Relaxed structures: In2SeS

Biaxial strain was applied to a sheet of In2SeS in its plane. Positive strain is tensile. Only the atoms relaxed in the strained cells.

A sheet of In2SeS, relaxed in PBE+D4 (VASP):
4
Lattice="-1.9718 3.4153 0 -1.9718 -3.4153 0 0 0 18.262" pbc="T T F"
S -1.972 1.138 6.486
In -1.972 -1.138 7.638
In -1.972 -1.138 10.432
Se -1.972 1.138 11.773

A sheet of In2SeS, +0.5% biaxial strain in its plane, relaxed in PBE (GPAW):
4
Lattice="-2.0028 3.469 0 -2.0028 -3.469 0 0 0 18.262" pbc="T T F"
S -2.003 1.156 6.501
In -2.003 -1.156 7.626
In -2.003 -1.156 10.444
Se -2.003 1.156 11.757

A sheet of In2SeS, +0.5% biaxial strain in its plane, relaxed in PBE+D4 (VASP):
4
Lattice="-1.9818 3.4326 0 -1.9818 -3.4326 0 0 0 18.262" pbc="T T F"
S -1.982 1.144 6.496
In -1.982 -1.144 7.638
In -1.982 -1.144 10.432
Se -1.982 1.144 11.762

A sheet of In2SeS, +1% biaxial strain in its plane, relaxed in PBE+D4 (VASP):
4
Lattice="-1.9917 3.4497 0 -1.9917 -3.4497 0 0 0 18.262" pbc="T T F"
S -1.992 1.15 6.507
In -1.992 -1.15 7.637
In -1.992 -1.15 10.433
Se -1.992 1.15 11.752

A sheet of In2SeS, +1.5% biaxial strain in its plane, relaxed in PBE (GPAW):
4
Lattice="-2.0228 3.5036 0 -2.0228 -3.5036 0 0 0 18.262" pbc="T T F"
S -2.023 1.168 6.523
In -2.023 -1.168 7.624
In -2.023 -1.168 10.445
Se -2.023 1.168 11.736

A sheet of In2SeS, +1.5% biaxial strain in its plane, relaxed in PBE+D4 (VASP):
4
Lattice="-2.0015 3.4668 0 -2.0015 -3.4668 0 0 0 18.262" pbc="T T F"
S -2.002 1.156 6.518
In -2.002 -1.156 7.636
In -2.002 -1.156 10.433
Se -2.002 1.156 11.742
